Relaxed structures: CuGaO2

The amount of Be in CuGaO2 was varied, by putting it in place of one Cu atom in cells of 28 and 16 atoms. In each cell the atoms and the lattice relaxed.

CuGaO2 (R-3m), relaxed in vdW-DF3-opt1 (Quantum ESPRESSO):
{"group": "R-3m", "cell": {"a": 2.974, "c": 17.188}, "sites": [["Cu", "3a", 0, 0, 0], ["Ga", "3b", 0, 0, 0.5], ["O", "6c", 0, 0, 0.1075]]}

Be substituting for Cu in CuGaO2 (R-3m), 14.3% Be, relaxed in r2SCAN (VASP):
{"group": "R-3", "cell": {"a": 7.947, "c": 16.983}, "sites": [["Be", "3a", 0, 0, 0], ["Cu", "18f", 0.0355, 0.8175, 0.6686], ["Ga", "3b", 0, 0, 0.5], ["Ga", "18f", 0.0474, 0.8064, 0.1628], ["O", "6c", 0, 0, 0.0892], ["O", "18f", 0.0441, 0.816, 0.7785], ["O", "18f", 0.0468, 0.8102, 0.5595]]}

Be substituting for Cu in CuGaO2 (R-3m), 14.3% Be, relaxed in PBEsol (VASP):
{"group": "R-3", "cell": {"a": 7.948, "c": 16.941}, "sites": [["Be", "3a", 0, 0, 0], ["Cu", "18f", 0.0364, 0.8173, 0.6685], ["Ga", "3b", 0, 0, 0.5], ["Ga", "18f", 0.0474, 0.8068, 0.1628], ["O", "6c", 0, 0, 0.0903], ["O", "18f", 0.0443, 0.8156, 0.7779], ["O", "18f", 0.0467, 0.8099, 0.5598]]}

Be substituting for Cu in CuGaO2 (R-3m), 14.3% Be, relaxed in vdW-DF3-opt1 (Quantum ESPRESSO):
{"group": "R-3", "cell": {"a": 7.952, "c": 16.985}, "sites": [["Be", "3a", 0, 0, 0], ["Cu", "18f", 0.0367, 0.8167, 0.6685], ["Ga", "3b", 0, 0, 0.5], ["Ga", "18f", 0.0474, 0.8068, 0.1627], ["O", "6c", 0, 0, 0.09], ["O", "18f", 0.0443, 0.8156, 0.7777], ["O", "18f", 0.0466, 0.8098, 0.56]]}

Be substituting for Cu in CuGaO2 (R-3m), 25% Be, relaxed in r2SCAN (VASP):
{"group": "R-3m", "cell": {"a": 6.05, "c": 16.811}, "sites": [["Be", "3a", 0, 0, 0], ["Cu", "9e", 0, 0.5, 0], ["Ga", "3b", 0, 0, 0.5], ["Ga", "9d", 0, 0.5, 0.5], ["O", "6c", 0, 0, 0.0912], ["O", "18h", 0.0075, 0.5038, 0.8896]]}

Be substituting for Cu in CuGaO2 (R-3m), 25% Be, relaxed in PBEsol (VASP):
{"group": "R-3m", "cell": {"a": 6.042, "c": 16.786}, "sites": [["Be", "3a", 0, 0, 0], ["Cu", "9e", 0, 0.5, 0], ["Ga", "3b", 0, 0, 0.5], ["Ga", "9d", 0, 0.5, 0.5], ["O", "6c", 0, 0, 0.0925], ["O", "18h", 0.0065, 0.5032, 0.8903]]}

Be substituting for Cu in CuGaO2 (R-3m), 25% Be, relaxed in vdW-DF3-opt1 (Quantum ESPRESSO):
{"group": "R-3m", "cell": {"a": 6.051, "c": 16.826}, "sites": [["Be", "3a", 0, 0, 0], ["Cu", "9e", 0, 0.5, 0], ["Ga", "3b", 0, 0, 0.5], ["Ga", "9d", 0, 0.5, 0.5], ["O", "6c", 0, 0, 0.0921], ["O", "18h", 0.0064, 0.5032, 0.8905]]}

Be substituting for Cu in CuGaO2 (R-3m), 25% Be, relaxed in PBEsol+D3(BJ) (GPAW):
{"group": "R-3m", "cell": {"a": 6.025, "c": 16.875}, "sites": [["Be", "3a", 0, 0, 0], ["Cu", "9e", 0, 0.5, 0], ["Ga", "3b", 0, 0, 0.5], ["Ga", "9d", 0, 0.5, 0.5], ["O", "6c", 0, 0, 0.0932], ["O", "18h", 0.0049, 0.5024, 0.8911]]}
